Cubic HfIn3N4 from first principles

HfIn3N4 was modelled from HfN (Fm-3m) by replacing 75% of the Hf by Ti in an ordered pattern, then replacing Ti by In.

Our DFT code relaxed the cell in PBEsol, with our DFT code's soft PAW datasets, plane waves to 420 eV, Gaussian smearing of 0.1 eV. A copy was also relaxed with the machine-learned potential PET-OMAD-S.

Computing times, on virtual CPUs of a shared Intel Xeon (Granite Rapids) server
Method | k-points | One run
PBEsol (our DFT code) | 9×9×9 | 44 s on 1 CPU
r2SCAN+SOC (our DFT code) | 9×9×9 | 5.6 min on 2 CPUs
PET-OMAD-S | n/a | under 1 s on 1 CPU
One run is the wall time to compute the 8-atom cell from scratch, at fixed geometry with those k-points, plus any analysis of its bands, orbitals and charges, which differs between methods.

The density of states is a broadened average over interpolated bands, and can be 20% or more from the value at the Fermi level itself.

{"space_group": "Pm-3m (No. 221)", "abc_angstrom": [4.661, 4.661, 4.661], "angles": [90, 90, 90], "sites": [["N", "3c", 0, 0.5, 0.5], ["N", "1a", 0, 0, 0], ["In", "3d", 0, 0, 0.5], ["Hf", "1b", 0.5, 0.5, 0.5]]}

At 0 K, PBEsol finds no imaginary vibration at the zone centre.

Formation energy (eV/atom): PBEsol gives −0.193, PET-OMAD-S gives −0.276
Volume per atom (Å³): PBEsol gives 12.66, PET-OMAD-S gives 12.49
Bulk modulus (GPa): PBEsol gives 182, PET-OMAD-S gives 184
Density of states at E_F (states/eV per atom): PBEsol gives 0.26
Shear modulus (GPa): PBEsol gives 68, PET-OMAD-S gives 93
Highest phonon at Γ (cm⁻¹): PBEsol gives 464, PET-OMAD-S gives 476

It has no band gap in PBEsol. In VASP, PBEsol gives a formation energy of −0.242 eV/atom. The tight-binding model GFN1-xTB disagrees on the volume per atom, giving 14.58 Å³. Local-orbital WC in the program SIESTA disagrees on the formation energy, giving −0.422 eV/atom.